Relaxed structures: FeCoPtNi

A uniaxial stress strained FeCoPtNi along [001]. Positive strain is tensile. Indices refer to the conventional cell of the ordered crystal (Pmmm). On the tetragonal axes of the simpler crystal in which Fe and Co aren't told apart, [001] is of the type <001>. The atoms and the rest of the lattice relaxed, so that the only stress is the imposed one.

FeCoPtNi (Pmmm), -1.6% uniaxial strain along [001], spin-polarized, relaxed in PBEsol (Quantum ESPRESSO) (doubtful):
{"group": "Pmmm", "cell": {"a": 3.605, "b": 3.623, "c": 3.629}, "sites": [["Co", "1d", 0.5, 0, 0.5], ["Fe", "1a", 0, 0, 0], ["Ni", "1f", 0.5, 0.5, 0], ["Pt", "1g", 0, 0.5, 0.5]]}

FeCoPtNi (Pmmm), -0.8% uniaxial strain along [001], spin-polarized, relaxed in PBEsol (Quantum ESPRESSO) (doubtful):
{"group": "Pmmm", "cell": {"a": 3.596, "b": 3.617, "c": 3.653}, "sites": [["Co", "1f", 0.5, 0.5, 0], ["Fe", "1a", 0, 0, 0], ["Ni", "1d", 0.5, 0, 0.5], ["Pt", "1g", 0, 0.5, 0.5]]}

FeCoPtNi (Pmmm), +0.8% uniaxial strain along [001], spin-polarized, relaxed in PBEsol (Quantum ESPRESSO) (doubtful):
{"group": "Pmmm", "cell": {"a": 3.58, "b": 3.595, "c": 3.712}, "sites": [["Co", "1f", 0.5, 0.5, 0], ["Fe", "1a", 0, 0, 0], ["Ni", "1d", 0.5, 0, 0.5], ["Pt", "1g", 0, 0.5, 0.5]]}

FeCoPtNi (Pmmm), +1.6% uniaxial strain along [001], spin-polarized, relaxed in PBEsol (Quantum ESPRESSO) (doubtful):
{"group": "Pmmm", "cell": {"a": 3.571, "b": 3.584, "c": 3.741}, "sites": [["Co", "1f", 0.5, 0.5, 0], ["Fe", "1a", 0, 0, 0], ["Ni", "1d", 0.5, 0, 0.5], ["Pt", "1g", 0, 0.5, 0.5]]}

FeCoPtNi (Pmmm), +1.6% uniaxial strain along [001], other dimensions held, spin-polarized, relaxed in PBEsol (Quantum ESPRESSO) (doubtful):
{"group": "Pmmm", "cell": {"a": 3.588, "b": 3.606, "c": 3.741}, "sites": [["Co", "1f", 0.5, 0.5, 0], ["Fe", "1a", 0, 0, 0], ["Ni", "1d", 0.5, 0, 0.5], ["Pt", "1g", 0, 0.5, 0.5]]}
